Trigonal HfTa2S4Se2 from first principles

HfTa2S4Se2 was built from HfZr2S4Se2 (P-3m1; itself made from ZrS2 by substitution) by replacing Zr by Sn, then replacing Sn by Ta.

Method
The geometry is from r2SCAN+rVV10 (our DFT code, 500 eV cutoff) under symmetry constraints. Values from rVV10 (our DFT code) follow a separate relaxation.

Computing times, on virtual CPUs of a shared AMD EPYC server
Method | k-points | One run
r2SCAN+rVV10 (our DFT code) | 9×9×2 | 43 s on 1 CPU
r2SCAN+rVV10 (VASP) | 9×9×2 | not given
rVV10 (our DFT code) | 9×9×2 | 19 s on 1 CPU
r2SCAN (VASP) | 9×9×2 | not given
HSE06 (our DFT code) | 5×5×1 | 42 s on 1 CPU
HSE12s (our DFT code) | 5×5×1 | 48 s on 1 CPU
One run is the wall time to compute the 9-atom cell from scratch, at fixed geometry with those k-points, plus any analysis of its bands, orbitals and charges, which differs between methods.

The formation energy's elemental references include the S8 molecule. The density of states is a broadened average over interpolated bands, and can be 20% or more from the value at the Fermi level itself.

Structure
The crystal is trigonal (P-3m1). Its primitive cell in extended XYZ format, in Å:
9
Lattice="3.4964 0 0 -1.7482 3.028 0 0 0 18.1125" pbc="T T T"
S 1.748 1.009 16.615
S 0 2.019 13.687
S 1.748 1.009 4.425
S 0 2.019 1.498
Se 1.748 1.009 10.598
Se 0 2.019 7.515
Ta 0 0 12.245
Ta 0 0 5.867
Hf 0 0 0

Properties
Property | r2SCAN+rVV10 | rVV10
Formation energy (eV/atom) | −1.327 | −1.164
Volume per atom (Å³) | 21.31 | 21.81
Bulk modulus (GPa) | n/a | 43
Density of states at E_F (states/eV per atom) | 0.46 | 0.50
Shear modulus (GPa) | n/a | 27
Highest phonon at Γ (cm⁻¹) | 357 | 338

It has no band gap in r2SCAN+rVV10, and the states at the Fermi level are mainly Ta d.

Stability
At 0 K, r2SCAN+rVV10 finds no imaginary vibration at the zone centre.